Relaxed structures: Mg3Pd12Al

One point defect at a time was put into Mg3Pd12Al: Al-on-Mg antisite (site 2 of 2); Pd vacancy (site 2 of 5); Pd vacancy (site 4 of 5). The perfect cell has 32 atoms. Its lattice was held, and the atoms relaxed.

Mg3Pd12Al (P4/mmm), relaxed in r2SCAN:
{"group": "P4/mmm", "cell": {"a": 3.93, "c": 15.559}, "sites": [["Al", "1b", 0, 0, 0.5], ["Mg", "1a", 0, 0, 0], ["Mg", "2g", 0, 0, 0.2532], ["Pd", "1c", 0.5, 0.5, 0], ["Pd", "1d", 0.5, 0.5, 0.5], ["Pd", "2h", 0.5, 0.5, 0.2526], ["Pd", "4i", 0, 0.5, 0.1264], ["Pd", "4i", 0, 0.5, 0.3805]]}

Mg3Pd12Al (P4/mmm), relaxed in PBEsol:
{"group": "P4/mmm", "cell": {"a": 3.909, "c": 15.429}, "sites": [["Al", "1b", 0, 0, 0.5], ["Mg", "1a", 0, 0, 0], ["Mg", "2g", 0, 0, 0.2529], ["Pd", "1c", 0.5, 0.5, 0], ["Pd", "1d", 0.5, 0.5, 0.5], ["Pd", "2h", 0.5, 0.5, 0.2523], ["Pd", "4i", 0, 0.5, 0.1263], ["Pd", "4i", 0, 0.5, 0.3801]]}

A neutral Al-on-Mg antisite (site 2 of 2) in Mg3Pd12Al (P4/mmm), 32-atom cell, relaxed in r2SCAN:
{"group": "I4mm", "cell": {"a": 5.558, "c": 31.119}, "sites": [["Al", "2a", 0, 0, 0.1263], ["Al", "2a", 0, 0, 0.2507], ["Al", "2a", 0, 0, 0.7482], ["Mg", "2a", 0, 0, 0.0001], ["Mg", "2a", 0, 0, 0.3732], ["Mg", "2a", 0, 0, 0.5015], ["Mg", "2a", 0, 0, 0.6265], ["Mg", "2a", 0, 0, 0.8737], ["Pd", "4b", 0, 0.5, 0.0007], ["Pd", "4b", 0, 0.5, 0.1264], ["Pd", "4b", 0, 0.5, 0.2493], ["Pd", "4b", 0, 0.5, 0.3737], ["Pd", "8c", 0.2466, 0.2466, 0.1889], ["Pd", "8c", 0.2466, 0.2466, 0.0645], ["Pd", "8c", 0.2494, 0.2494, 0.8094], ["Pd", "8c", 0.2497, 0.2497, 0.4372]]}

A neutral Al-on-Mg antisite (site 2 of 2) in Mg3Pd12Al (P4/mmm), 32-atom cell, relaxed in PBEsol:
{"group": "I4mm", "cell": {"a": 5.528, "c": 30.857}, "sites": [["Al", "2a", 0, 0, 0.1261], ["Al", "2a", 0, 0, 0.2505], ["Al", "2a", 0, 0, 0.7485], ["Mg", "2a", 0, 0, 0.0001], ["Mg", "2a", 0, 0, 0.3734], ["Mg", "2a", 0, 0, 0.5014], ["Mg", "2a", 0, 0, 0.6262], ["Mg", "2a", 0, 0, 0.8738], ["Pd", "4b", 0, 0.5, 0.0007], ["Pd", "4b", 0, 0.5, 0.1263], ["Pd", "4b", 0, 0.5, 0.2493], ["Pd", "4b", 0, 0.5, 0.3738], ["Pd", "8c", 0.2467, 0.2467, 0.0644], ["Pd", "8c", 0.2468, 0.2468, 0.1888], ["Pd", "8c", 0.2495, 0.2495, 0.8096], ["Pd", "8c", 0.2497, 0.2497, 0.4372]]}

A neutral Pd vacancy (site 2 of 5) in Mg3Pd12Al (P4/mmm), 32-atom cell, relaxed in r2SCAN:
{"group": "I4/mmm", "cell": {"a": 5.558, "c": 31.119}, "sites": [["Al", "4c", 0, 0.5, 0], ["Mg", "4d", 0, 0.5, 0.25], ["Mg", "8g", 0, 0.5, 0.1216], ["Pd", "2a", 0, 0, 0], ["Pd", "4e", 0, 0, 0.1201], ["Pd", "4e", 0, 0, 0.2506], ["Pd", "4e", 0, 0, 0.378], ["Pd", "16m", 0.2425, 0.2425, 0.4444], ["Pd", "16m", 0.2485, 0.2485, 0.1857]]}

A neutral Pd vacancy (site 2 of 5) in Mg3Pd12Al (P4/mmm), 32-atom cell, relaxed in PBEsol:
{"group": "I4/mmm", "cell": {"a": 5.528, "c": 30.857}, "sites": [["Al", "4c", 0, 0.5, 0], ["Mg", "4d", 0, 0.5, 0.25], ["Mg", "8g", 0, 0.5, 0.1217], ["Pd", "2a", 0, 0, 0], ["Pd", "4e", 0, 0, 0.1204], ["Pd", "4e", 0, 0, 0.2506], ["Pd", "4e", 0, 0, 0.3778], ["Pd", "16m", 0.2429, 0.2429, 0.444], ["Pd", "16m", 0.2486, 0.2486, 0.1858]]}

A neutral Pd vacancy (site 4 of 5) in Mg3Pd12Al (P4/mmm), 32-atom cell, relaxed in r2SCAN:
31
Lattice="-3.9302 3.9302 0 -3.9302 -3.9302 0 3.9302 0 15.5593" pbc="T T T"
Mg -3.93 -3.879 0.055
Pd -1.964 -1.965 0.054
Mg -3.93 -0.051 0.055
Pd -1.966 1.965 0.054
Pd -5.895 0 1.969
Pd -1.965 0 1.969
Pd -3.93 1.965 1.971
Pd -1.966 -1.965 3.88
Mg -3.93 -0.056 3.887
Mg 0 0.056 3.887
Pd -1.965 1.965 3.88
Pd -3.93 -1.965 5.902
Pd -5.895 0 5.876
Pd -1.965 0 5.876
Pd -3.93 1.965 5.875
Pd -1.942 -1.965 7.759
Al -3.93 0.011 7.764
Al 0 -0.011 7.764
Pd -1.988 1.965 7.759
Pd -1.965 0 9.636
Pd 1.965 0 9.636
Pd 0 1.965 9.609
Pd 0 -1.965 9.661
Pd -1.975 -1.965 11.646
Mg -3.93 -0.006 11.636
Mg 0 0.006 11.636
Pd -1.955 1.965 11.646
Pd 0 -1.965 13.624
Pd -1.965 0 13.638
Pd 1.965 0 13.638
Pd 0 1.965 13.628

A neutral Pd vacancy (site 4 of 5) in Mg3Pd12Al (P4/mmm), 32-atom cell, relaxed in PBEsol:
31
Lattice="-3.9089 3.9089 0 -3.9089 -3.9089 0 3.9089 0 15.4286" pbc="T T T"
Pd -1.943 -1.954 0.047
Pd -1.966 1.954 0.047
Mg -3.909 -3.849 0.058
Mg -3.909 -0.06 0.058
Pd -5.863 0 1.95
Pd -1.954 0 1.95
Pd -3.909 1.954 1.951
Mg -3.909 -0.065 3.846
Mg 0 0.065 3.846
Pd -1.941 -1.954 3.851
Pd -1.968 1.954 3.851
Pd -3.909 -1.954 5.842
Pd -5.863 0 5.826
Pd -1.954 0 5.826
Pd -3.909 1.954 5.831
Pd -1.942 -1.954 7.696
Al -3.909 0.009 7.699
Al 0 -0.009 7.699
Pd -1.967 1.954 7.696
Pd 0 1.954 9.543
Pd 0 -1.954 9.577
Pd -1.954 0 9.561
Pd 1.954 0 9.561
Pd -1.962 -1.954 11.549
Mg -3.909 -0.005 11.541
Mg 0 0.005 11.541
Pd -1.947 1.954 11.549
Pd 0 -1.954 13.509
Pd -1.954 0 13.521
Pd 1.954 0 13.521
Pd 0 1.954 13.512
